Relaxed structures: LaSF

The amount of Se in LaSF was varied, by putting it in place of one S atom in cells of 24 and 12 atoms. In each cell the atoms and the lattice relaxed.

LaSF (Pnma), relaxed in PBEsol (VASP):
{"group": "Pnma", "cell": {"a": 6.826, "b": 4.176, "c": 9.206}, "sites": [["F", "4c", 0.0455, 0.75, 0.9023], ["La", "4c", 0.2307, 0.25, 0.9326], ["S", "4c", 0.1363, 0.25, 0.6287]]}

LaSF (Pnma), relaxed in rMS-RPBEl (VASP):
{"group": "Pnma", "cell": {"a": 7.023, "b": 4.255, "c": 9.317}, "sites": [["F", "4c", 0.049, 0.75, 0.9073], ["La", "4c", 0.2331, 0.25, 0.9368], ["S", "4c", 0.1312, 0.25, 0.6311]]}

Se substituting for S in LaSF (Pnma), 12.5% Se, relaxed in PBEsol (VASP):
24
Lattice="-6.8511 4.181 0.0133 6.8511 4.181 -0.0133 0.0174 -4.181 -9.2686" pbc="T T T"
La -1.579 -1.034 -8.609
La -1.579 3.124 -8.609
F -0.309 -3.136 -8.357
F -0.319 1.045 -8.326
S 2.497 -1.04 -8.071
S 2.497 3.131 -8.071
S -0.895 -1.075 -5.832
S -0.895 3.166 -5.832
F -3.729 1.045 -5.548
F 3.133 1.045 -5.535
La 1.869 -1.046 -5.256
La 1.869 3.137 -5.256
La -1.784 1.045 -4.109
La -1.835 5.226 -3.983
F -3.074 3.135 -3.767
F 3.777 3.136 -3.78
S 0.964 1.045 -3.441
S 0.941 5.226 -3.44
Se -2.497 1.045 -1.259
S -2.502 5.226 -1.169
F 0.291 3.137 -0.875
F 0.291 7.316 -0.875
La 1.562 1.045 -0.611
La 1.514 5.226 -0.615

Se substituting for S in LaSF (Pnma), 12.5% Se, relaxed in r2SCAN (VASP):
24
Lattice="-6.9588 4.2206 0.0144 6.9588 4.2206 -0.0144 0.0189 -4.2206 -9.3519" pbc="T T T"
La -1.605 -1.044 -8.705
La -1.605 3.154 -8.705
F -0.322 -3.165 -8.461
F -0.333 1.055 -8.431
S 2.55 -1.052 -8.123
S 2.55 3.162 -8.123
S -0.901 -1.081 -5.905
S -0.901 3.191 -5.905
F -3.801 1.055 -5.563
F 3.169 1.055 -5.558
La 1.893 -1.056 -5.286
La 1.893 3.167 -5.286
La -1.81 1.055 -4.159
La -1.861 5.276 -4.037
F -3.112 3.166 -3.829
F 3.847 3.165 -3.844
S 0.968 1.055 -3.453
S 0.942 5.276 -3.45
Se -2.546 1.055 -1.287
S -2.549 5.276 -1.2
F 0.31 3.167 -0.855
F 0.31 7.385 -0.855
La 1.594 1.055 -0.599
La 1.547 5.276 -0.604

Se substituting for S in LaSF (Pnma), 25% Se, relaxed in PBEsol (VASP):
12
Lattice="0 -4.1861 0 -6.875 0 0.0252 0.0328 0 -9.3306" pbc="T T T"
La -1.585 -1.047 -8.632
F -0.321 -3.14 -8.377
S -4.366 -1.047 -8.094
S -0.861 -1.047 -5.876
F -3.724 -3.14 -5.566
La -4.976 -1.047 -5.262
La -1.782 -3.14 -4.109
F -3.045 -1.047 -3.828
S -5.902 -3.14 -3.438
Se -2.515 -3.14 -1.245
F -6.602 -1.047 -0.825
La -5.374 -3.14 -0.58

Se substituting for S in LaSF (Pnma), 25% Se, relaxed in r2SCAN (VASP):
12
Lattice="0 -4.2257 0 -6.9818 0 0.0271 0.0355 0 -9.415" pbc="T T T"
La -1.606 -1.056 -8.728
F -0.329 -3.169 -8.482
S -4.418 -1.056 -8.146
S -0.87 -1.056 -5.948
F -3.797 -3.169 -5.586
La -5.061 -1.056 -5.293
La -1.809 -3.169 -4.16
F -3.086 -1.056 -3.89
S -6.008 -3.169 -3.45
Se -2.562 -3.169 -1.272
F -6.688 -1.056 -0.804
La -5.445 -3.169 -0.569

Se substituting for S in LaSF (Pnma), 25% Se, relaxed in rMS-RPBEl (VASP):
12
Lattice="0 -4.2651 0 -7.0767 0 0.0296 0.0394 0 -9.4401" pbc="T T T"
La -1.638 -1.066 -8.776
F -0.346 -3.199 -8.525
S -4.446 -1.066 -8.163
S -0.852 -1.066 -5.969
F -3.864 -3.199 -5.577
La -5.138 -1.066 -5.276
La -1.817 -3.199 -4.196
F -3.11 -1.066 -3.92
S -6.117 -3.199 -3.453
Se -2.626 -3.199 -1.28
F -6.763 -1.066 -0.787
La -5.506 -3.199 -0.54
